Relaxed structures: Pt2NiSi2

In Pt2NiSi2, every Pt atom was replaced by Pd or Ir. Each began in the structure of Pt2NiSi2, and the atoms and the lattice relaxed within its symmetry.

Pt2NiSi2 (P3m1), unstable to distortion according to a learned potential, relaxed in PBEsol (VASP):
{"group": "P3m1", "cell": {"a": 3.801, "c": 12.273}, "sites": [["Ni", "1a", 0, 0, 0.4474], ["Ni", "1b", "1/3", "2/3", 0.251], ["Pt", "1a", 0, 0, 0.6478], ["Pt", "1a", 0, 0, 0.8673], ["Pt", "1c", "2/3", "1/3", 0.1359], ["Pt", "1c", "2/3", "1/3", 0.3508], ["Si", "1a", 0, 0, 0.0709], ["Si", "1b", "1/3", "2/3", 0.7456], ["Si", "1c", "2/3", "1/3", 0.5425], ["Si", "1c", "2/3", "1/3", 0.9407]]}

Pt2NiSi2 (P3m1), unstable to distortion according to a learned potential, relaxed in GAM (VASP):
{"group": "P3m1", "cell": {"a": 3.727, "c": 12.982}, "sites": [["Ni", "1a", 0, 0, 0.4628], ["Ni", "1b", "1/3", "2/3", 0.245], ["Pt", "1a", 0, 0, 0.6549], ["Pt", "1a", 0, 0, 0.8633], ["Pt", "1c", "2/3", "1/3", 0.132], ["Pt", "1c", "2/3", "1/3", 0.3509], ["Si", "1a", 0, 0, 0.0529], ["Si", "1b", "1/3", "2/3", 0.7538], ["Si", "1c", "2/3", "1/3", 0.5374], ["Si", "1c", "2/3", "1/3", 0.9468]]}

Pd2NiSi2 (P3m1), unstable to distortion according to a learned potential, relaxed in GAM (VASP) (doubtful: it relaxed to a cell whose proportions differ from the given one's by over 8%):
{"group": "P3m1", "cell": {"a": 3.591, "c": 13.858}, "sites": [["Ni", "1a", 0, 0, 0.4696], ["Ni", "1b", "1/3", "2/3", 0.2452], ["Pd", "1a", 0, 0, 0.6559], ["Pd", "1a", 0, 0, 0.8541], ["Pd", "1c", "2/3", "1/3", 0.1335], ["Pd", "1c", "2/3", "1/3", 0.3562], ["Si", "1a", 0, 0, 0.0404], ["Si", "1b", "1/3", "2/3", 0.7532], ["Si", "1c", "2/3", "1/3", 0.537], ["Si", "1c", "2/3", "1/3", 0.9548]]}

Ir2NiSi2 (P3m1), unstable to distortion according to a learned potential, relaxed in PBEsol (VASP):
{"group": "P3m1", "cell": {"a": 3.725, "c": 12.305}, "sites": [["Ir", "1a", 0, 0, 0.6421], ["Ir", "1a", 0, 0, 0.8635], ["Ir", "1c", "2/3", "1/3", 0.1392], ["Ir", "1c", "2/3", "1/3", 0.3526], ["Ni", "1a", 0, 0, 0.4425], ["Ni", "1b", "1/3", "2/3", 0.2612], ["Si", "1a", 0, 0, 0.064], ["Si", "1b", "1/3", "2/3", 0.7426], ["Si", "1c", "2/3", "1/3", 0.5481], ["Si", "1c", "2/3", "1/3", 0.9443]]}

Ir2NiSi2 (P3m1), unstable to distortion according to a learned potential, relaxed in GAM (VASP):
{"group": "P3m1", "cell": {"a": 3.672, "c": 12.723}, "sites": [["Ir", "1a", 0, 0, 0.6485], ["Ir", "1a", 0, 0, 0.863], ["Ir", "1c", "2/3", "1/3", 0.1343], ["Ir", "1c", "2/3", "1/3", 0.3514], ["Ni", "1a", 0, 0, 0.4548], ["Ni", "1b", "1/3", "2/3", 0.2548], ["Si", "1a", 0, 0, 0.0542], ["Si", "1b", "1/3", "2/3", 0.7459], ["Si", "1c", "2/3", "1/3", 0.5455], ["Si", "1c", "2/3", "1/3", 0.9476]]}
